Relaxed structures: BiTe

In BiTe, one Bi atom in 18 (site 3 of 3) was replaced by Sr or Y. All runs used one cell of 36 atoms, in which the atoms and the lattice relaxed.

Sr substituting for Bi (site 3 of 3) in BiTe (P-3m1), 1 in 18, spin-polarized, relaxed in r2SCAN+D3(BJ) (VASP):
{"group": "P31m", "cell": {"a": 7.644, "c": 24.827}, "sites": [["Bi", "1a", 0, 0, 0.7092], ["Bi", "2b", "1/3", "2/3", 0.4771], ["Bi", "2b", "1/3", "2/3", 0.7118], ["Bi", "3c", 0, 0.3152, 0.5405], ["Bi", "3c", 0, 0.3264, 0.2862], ["Bi", "3c", 0, 0.6621, 0.1231], ["Bi", "3c", 0, 0.666, 0.8738], ["Sr", "1a", 0, 0, 0.4428], ["Te", "1a", 0, 0, 0.2091], ["Te", "1a", 0, 0, 0.9429], ["Te", "2b", "1/3", "2/3", 0.2075], ["Te", "2b", "1/3", "2/3", 0.9433], ["Te", "3c", 0, 0.3317, 0.794], ["Te", "3c", 0, 0.3332, 0.0555], ["Te", "3c", 0, 0.6619, 0.6419], ["Te", "3c", 0, 0.6635, 0.3571]]}

Sr substituting for Bi (site 3 of 3) in BiTe (P-3m1), 1 in 18, spin-polarized, relaxed in rev-vdW-DF2 (VASP):
{"group": "P31m", "cell": {"a": 7.695, "c": 24.502}, "sites": [["Bi", "1a", 0, 0, 0.2923], ["Bi", "2b", "1/3", "2/3", 0.288], ["Bi", "2b", "1/3", "2/3", 0.5255], ["Bi", "3c", 0, 0.3345, 0.1244], ["Bi", "3c", 0, 0.3377, 0.8786], ["Bi", "3c", 0, 0.6743, 0.7132], ["Bi", "3c", 0, 0.6837, 0.4586], ["Sr", "1a", 0, 0, 0.5575], ["Te", "1a", 0, 0, 0.0537], ["Te", "1a", 0, 0, 0.7918], ["Te", "2b", "1/3", "2/3", 0.0528], ["Te", "2b", "1/3", "2/3", 0.7926], ["Te", "3c", 0, 0.3392, 0.6401], ["Te", "3c", 0, 0.3412, 0.3605], ["Te", "3c", 0, 0.6673, 0.9482], ["Te", "3c", 0, 0.6693, 0.2054]]}

Y substituting for Bi (site 3 of 3) in BiTe (P-3m1), 1 in 18, relaxed in r2SCAN+D3(BJ) (VASP):
{"group": "P31m", "cell": {"a": 7.668, "c": 24.332}, "sites": [["Bi", "1a", 0, 0, 0.706], ["Bi", "2b", "1/3", "2/3", 0.4712], ["Bi", "2b", "1/3", "2/3", 0.7076], ["Bi", "3c", 0, 0.3065, 0.5313], ["Bi", "3c", 0, 0.3261, 0.2917], ["Bi", "3c", 0, 0.6622, 0.1262], ["Bi", "3c", 0, 0.6665, 0.8731], ["Te", "1a", 0, 0, 0.2128], ["Te", "1a", 0, 0, 0.9437], ["Te", "2b", "1/3", "2/3", 0.2125], ["Te", "2b", "1/3", "2/3", 0.9439], ["Te", "3c", 0, 0.3324, 0.0574], ["Te", "3c", 0, 0.3339, 0.7922], ["Te", "3c", 0, 0.6661, 0.6374], ["Te", "3c", 0, 0.6695, 0.3652], ["Y", "1a", 0, 0, 0.4437]]}

Y substituting for Bi (site 3 of 3) in BiTe (P-3m1), 1 in 18, relaxed in rev-vdW-DF2 (VASP):
{"group": "P31m", "cell": {"a": 7.707, "c": 24.135}, "sites": [["Bi", "1a", 0, 0, 0.7055], ["Bi", "2b", "1/3", "2/3", 0.4707], ["Bi", "2b", "1/3", "2/3", 0.7086], ["Bi", "3c", 0, 0.3018, 0.533], ["Bi", "3c", 0, 0.3258, 0.2913], ["Bi", "3c", 0, 0.6625, 0.1236], ["Bi", "3c", 0, 0.6663, 0.8749], ["Te", "1a", 0, 0, 0.2112], ["Te", "1a", 0, 0, 0.9467], ["Te", "2b", "1/3", "2/3", 0.2117], ["Te", "2b", "1/3", "2/3", 0.9477], ["Te", "3c", 0, 0.332, 0.0531], ["Te", "3c", 0, 0.3334, 0.7933], ["Te", "3c", 0, 0.6638, 0.6361], ["Te", "3c", 0, 0.6669, 0.3671], ["Y", "1a", 0, 0, 0.442]]}
